Relaxed structures: SrHF

In SrHF, every Sr atom was replaced by Ca, Ba or Pb. Each began in the structure of SrHF, and the atoms and the lattice relaxed within its symmetry.

SrHF (F-43m), relaxed in PBEsol (VASP):
{"group": "F-43m", "cell": {"a": 5.772}, "sites": [["F", "4d", 0.25, 0.25, 0.75], ["H", "4c", 0.25, 0.25, 0.25], ["Sr", "4a", 0, 0, 0]]}

CaHF (F-43m), relaxed in PBEsol (VASP):
{"group": "F-43m", "cell": {"a": 5.398}, "sites": [["Ca", "4a", 0, 0, 0], ["F", "4d", 0.25, 0.25, 0.75], ["H", "4c", 0.25, 0.25, 0.25]]}

BaHF (F-43m), held on the lattice of SrHF, relaxed in PBEsol (VASP):
{"group": "F-43m", "cell": {"a": 5.772}, "sites": [["Ba", "4a", 0, 0, 0], ["F", "4d", 0.25, 0.25, 0.75], ["H", "4c", 0.25, 0.25, 0.25]]}
